Relaxed structures: IrO2

In IrO2, one Ir atom in 16 was replaced by Ti, Co or Cd. All runs used one cell of 48 atoms, in which the atoms and the lattice relaxed.

Ti substituting for Ir in IrO2 (Pa-3), 1 in 16, relaxed in r2SCAN:
{"group": "R-3", "cell": {"a": 13.811, "c": 8.442}, "sites": [["Ir", "9e", 0, 0.5, 0], ["Ir", "18f", 0.0002, 0.2497, 0.9994], ["Ir", "18f", 0.0836, 0.9162, 0.6669], ["O", "6c", 0, 0, 0.3446], ["O", "18f", 0.0006, 0.5003, 0.6515], ["O", "18f", 0.0171, 0.1329, 0.8839], ["O", "18f", 0.0174, 0.6335, 0.883], ["O", "18f", 0.0324, 0.2173, 0.2172], ["O", "18f", 0.0497, 0.8503, 0.4484], ["Ti", "3a", 0, 0, 0]]}

Ti substituting for Ir in IrO2 (Pa-3), 1 in 16, relaxed in PBEsol:
{"group": "R-3", "cell": {"a": 13.763, "c": 8.408}, "sites": [["Ir", "9e", 0, 0.5, 0], ["Ir", "18f", 0.0002, 0.2497, 0.9993], ["Ir", "18f", 0.0837, 0.9162, 0.6669], ["O", "6c", 0, 0, 0.3443], ["O", "18f", 0.0006, 0.5004, 0.6511], ["O", "18f", 0.0169, 0.6333, 0.883], ["O", "18f", 0.017, 0.1331, 0.8837], ["O", "18f", 0.0326, 0.2171, 0.217], ["O", "18f", 0.0496, 0.85, 0.4486], ["Ti", "3a", 0, 0, 0]]}

Co substituting for Ir in IrO2 (Pa-3), 1 in 16, relaxed in r2SCAN:
{"group": "R-3", "cell": {"a": 13.762, "c": 8.416}, "sites": [["Co", "3a", 0, 0, 0], ["Ir", "9e", 0, 0.5, 0], ["Ir", "18f", 0.0003, 0.2487, 0.9991], ["Ir", "18f", 0.0829, 0.917, 0.6687], ["O", "6c", 0, 0, 0.3487], ["O", "18f", 0.0003, 0.5004, 0.6502], ["O", "18f", 0.0164, 0.1309, 0.8855], ["O", "18f", 0.0172, 0.6339, 0.8842], ["O", "18f", 0.0334, 0.2168, 0.2161], ["O", "18f", 0.0503, 0.8508, 0.4496]]}

Co substituting for Ir in IrO2 (Pa-3), 1 in 16, relaxed in PBEsol:
{"group": "R-3", "cell": {"a": 13.713, "c": 8.382}, "sites": [["Co", "3a", 0, 0, 0], ["Ir", "9e", 0, 0.5, 0], ["Ir", "18f", 0.0003, 0.2487, 0.999], ["Ir", "18f", 0.0829, 0.1659, 0.6688], ["O", "6c", 0, 0, 0.3491], ["O", "18f", 0.0003, 0.5004, 0.6499], ["O", "18f", 0.0161, 0.1308, 0.8855], ["O", "18f", 0.0168, 0.6337, 0.8844], ["O", "18f", 0.0336, 0.2166, 0.2159], ["O", "18f", 0.0503, 0.8507, 0.4499]]}

Cd substituting for Ir in IrO2 (Pa-3), 1 in 16, relaxed in r2SCAN:
{"group": "R-3", "cell": {"a": 13.923, "c": 8.439}, "sites": [["Cd", "3a", 0, 0, 0], ["Ir", "9e", 0, 0.5, 0], ["Ir", "18f", 0.0011, 0.2522, 0.9962], ["Ir", "18f", 0.0834, 0.1684, 0.6665], ["O", "6c", 0, 0, 0.3422], ["O", "18f", 0.0006, 0.4989, 0.3468], ["O", "18f", 0.0136, 0.6324, 0.884], ["O", "18f", 0.0187, 0.1452, 0.8757], ["O", "18f", 0.0331, 0.2167, 0.2146], ["O", "18f", 0.0497, 0.8505, 0.4484]]}

Cd substituting for Ir in IrO2 (Pa-3), 1 in 16, relaxed in PBEsol:
{"group": "R-3", "cell": {"a": 13.863, "c": 8.42}, "sites": [["Cd", "3a", 0, 0, 0], ["Ir", "9e", 0, 0.5, 0], ["Ir", "18f", 0.001, 0.2521, 0.9965], ["Ir", "18f", 0.0835, 0.1684, 0.6662], ["O", "6c", 0, 0, 0.3428], ["O", "18f", 0.0005, 0.4989, 0.3471], ["O", "18f", 0.0135, 0.6322, 0.8837], ["O", "18f", 0.0186, 0.1448, 0.8755], ["O", "18f", 0.0332, 0.2167, 0.2147], ["O", "18f", 0.0496, 0.8503, 0.4485]]}
